Sc3Cu2Ag3 (P-62m)

This crystal was modelled from Sc3Co2Zn3 (P-62m) by replacing Zn by Ag, then replacing Co by Cu.

How was it computed?
We optimised the atoms and lattice with plane-wave r2SCAN, keeping the symmetry. For comparison we relaxed it with PBEsol and the machine-learned potential SevenNet-l3i5.

Computing times, on virtual CPUs of a shared AMD EPYC server
Method | k-points | One run
r2SCAN | 6×6×11 | 62 s on 1 CPU
PBEsol | 6×6×11 | 54 s on 1 CPU
r2SCAN (second run) | 6×6×11 | 48 s on 1 CPU
SevenNet-l3i5 | n/a | under 1 s on 1 CPU
One run is the wall time to compute the 8-atom cell from scratch, at fixed geometry with those k-points, plus any analysis of its bands, orbitals and charges, which differs between methods.

The density of states is a broadened average over interpolated bands, and can be 20% or more from the value at the Fermi level itself.

Where are the atoms?
Hexagonal, P-62m (No. 189), with a = 7.060 Å, c = 3.332 Å
Sc 3f (0, 0.5871, 0)
Cu 2d (1/3, 2/3, 1/2)
Ag 3g (0, 0.2349, 1/2)

What does the calculation predict?
Property | r2SCAN | PBEsol | SevenNet-l3i5
Formation energy (eV/atom) | −0.246 | −0.257 | −0.267
Volume per atom (Å³) | 17.98 | 17.47 | 18.65
Bulk modulus (GPa) | 92 | 96 | 80
Density of states at E_F (states/eV per atom) | 0.58 | 0.64 | n/a
Shear modulus (GPa) | 37 | 39 | 25
Debye temperature from elasticity (K) | 299 | 306 | 250
Highest phonon at Γ (cm⁻¹) | n/a | 230 | 216

It has no band gap in r2SCAN, and the states at the Fermi level are mainly Sc d.

What is known of its stability?
At 0 K, PBEsol finds no imaginary vibration at the zone centre, though SevenNet-l3i5 finds it unstable, with imaginary vibration in a supercell of 32 atoms (down to 71i cm⁻¹).